Relaxed structures: MoSiC2

Films of MoSiC2 with (11-20) faces were cut to different thicknesses. Each has the bulk's composition, and bare surfaces. Indices refer to the conventional cell of the ordered crystal (R3m). The in-plane lattice was held at the bulk's, and all atoms relaxed.

The (11-20) surface of MoSiC2 (R3m), 4.6 Å film, relaxed in r2SCAN (VASP):
12
Lattice="5.8456 -0.0027 0 -1.6478 5.1208 0 0 0 16.0919" pbc="T T F"
C 4.776 2.601 6.379
C 1.295 5.085 6.547
Mo -0.549 4.462 6.667
Si 3.227 1.739 6.777
C 5.637 0.125 8.046
Mo 0.008 2.183 8.046
C 2.143 2.583 8.046
Si 2.223 4.443 8.046
Si 3.227 1.739 9.314
Mo -0.549 4.462 9.425
C 1.295 5.085 9.545
C 4.776 2.601 9.713

The (11-20) surface of MoSiC2 (R3m), 4.6 Å film, relaxed in PBEsol (GPAW):
12
Lattice="5.8276 0 0 -1.6404 5.0978 0 0 0 16.0919" pbc="T T F"
C 4.778 2.603 6.386
C 1.291 5.053 6.531
Mo -0.547 4.453 6.684
Si 3.221 1.733 6.771
C 5.608 0.137 8.046
Mo 0.019 2.164 8.046
C 2.124 2.557 8.046
Si 2.206 4.417 8.046
Si 3.221 1.733 9.321
Mo -0.547 4.453 9.408
C 1.291 5.053 9.561
C 4.778 2.603 9.706

The (11-20) surface of MoSiC2 (R3m), 6.2 Å film, relaxed in r2SCAN (VASP):
16
Lattice="5.8456 -0.0027 0 -1.6478 5.1208 0 0 0 17.6378" pbc="T T F"
C 4.823 2.483 6.4
C 2.885 0.01 6.56
Mo -0.553 4.358 6.652
Si 3.216 1.767 6.781
C 5.641 0.076 7.989
Mo 0.108 2.141 8.045
Si 2.199 4.468 7.988
C 2.219 2.608 8.056
C 3.043 0.048 9.582
C 4.817 2.637 9.649
Mo -0.716 4.702 9.592
Si 3.023 1.907 9.65
Si 2.392 4.328 10.857
Mo 0.271 1.797 10.985
C 2.061 2.57 11.077
C 3.999 5.043 11.237

The (11-20) surface of MoSiC2 (R3m), 6.2 Å film, relaxed in PBEsol (GPAW):
16
Lattice="5.8276 0 0 -1.6404 5.0978 0 0 0 17.6378" pbc="T T F"
C 4.842 2.485 6.404
C 2.861 0.007 6.54
Mo -0.559 4.354 6.664
Si 3.23 1.762 6.794
C 5.616 0.082 7.994
Si 2.179 4.445 7.987
Mo 0.118 2.12 8.057
C 2.197 2.588 8.061
C 3.018 0.039 9.577
C 4.795 2.631 9.644
Mo -0.702 4.669 9.581
Si 2.999 1.896 9.651
Si 2.41 4.311 10.844
Mo 0.261 1.805 10.974
C 2.04 2.556 11.098
C 4.022 5.034 11.234

The (11-20) surface of MoSiC2 (R3m), 7.7 Å film, relaxed in r2SCAN (VASP):
20
Lattice="5.8456 -0.0027 0 -1.6478 5.1208 0 0 0 19.1837" pbc="T T F"
C 4.82 2.501 6.358
C 2.891 0.008 6.574
Mo -0.55 4.379 6.702
Si 3.224 1.762 6.777
C 5.653 0.086 8.03
Mo 0.105 2.098 7.955
C 2.199 2.612 8.04
Si 2.202 4.478 8.018
C 3.044 0.038 9.592
Si 2.999 1.91 9.592
C 4.831 2.49 9.592
Mo -0.615 4.49 9.592
C 2.199 2.612 11.144
C 5.653 0.086 11.154
Mo 0.105 2.098 11.228
Si 2.202 4.478 11.166
Si 3.224 1.762 12.407
Mo -0.55 4.379 12.482
C 2.891 0.008 12.609
C 4.82 2.501 12.826

The (11-20) surface of MoSiC2 (R3m), 7.7 Å film, relaxed in PBEsol (GPAW):
20
Lattice="5.8276 0 0 -1.6404 5.0978 0 0 0 19.1837" pbc="T T F"
C 4.847 2.504 6.362
C 2.872 0.009 6.553
Mo -0.55 4.375 6.721
Si 3.243 1.761 6.787
C 5.629 0.083 8.047
Mo 0.111 2.077 7.972
C 2.177 2.592 8.036
Si 2.178 4.456 8.017
C 3.012 0.034 9.592
Si 2.982 1.901 9.592
C 4.818 2.483 9.592
Mo -0.618 4.476 9.592
C 5.629 0.083 11.136
C 2.177 2.592 11.148
Mo 0.111 2.077 11.212
Si 2.178 4.456 11.166
Si 3.243 1.761 12.396
Mo -0.55 4.375 12.463
C 2.872 0.009 12.631
C 4.847 2.504 12.822

The (11-20) surface of MoSiC2 (R3m), 9.3 Å film, relaxed in r2SCAN (VASP):
24
Lattice="5.8456 -0.0027 0 -1.6478 5.1208 0 0 0 20.7297" pbc="T T F"
C 4.81 2.5 6.348
Mo -0.579 4.374 6.634
C 1.232 5.119 6.584
Si 3.225 1.755 6.776
C 5.64 0.1 7.969
Mo 0.102 2.12 7.981
Si 2.2 4.46 8.009
C 2.214 2.6 8.06
Mo -0.63 4.519 9.465
C 3.036 0.03 9.585
Si 3.03 1.907 9.614
C 4.88 2.503 9.655
C 2.212 2.591 11.145
Si 2.206 4.468 11.116
C 4.056 5.064 11.075
Mo 0.194 1.958 11.264
C 3.038 0.039 12.669
Si 3.023 1.9 12.72
Mo -0.722 4.681 12.749
C 4.816 2.661 12.761
Si 2.401 4.315 13.953
Mo 0.245 1.813 14.095
C 2.055 2.558 14.146
C 3.986 5.06 14.382

The (11-20) surface of MoSiC2 (R3m), 9.3 Å film, relaxed in PBEsol (GPAW):
24
Lattice="5.8276 0 0 -1.6404 5.0978 0 0 0 20.7297" pbc="T T F"
C 4.847 2.508 6.359
C 2.871 0.002 6.553
Mo -0.568 4.376 6.674
Si 3.254 1.753 6.788
C 5.606 0.102 7.992
Mo 0.112 2.093 7.999
Si 2.168 4.436 8.007
C 2.19 2.575 8.054
Mo -0.633 4.499 9.476
C 3.004 0.023 9.585
Si 3.011 1.897 9.612
C 4.862 2.5 9.658
C 2.184 2.572 11.145
Si 2.191 4.445 11.117
C 4.041 5.049 11.072
Mo 0.187 1.95 11.254
C 3.011 0.026 12.676
Si 2.988 1.887 12.723
C 4.786 2.651 12.738
Mo -0.708 4.642 12.731
Si 2.434 4.302 13.942
Mo 0.252 1.828 14.056
C 2.051 2.551 14.177
C 4.027 5.057 14.371
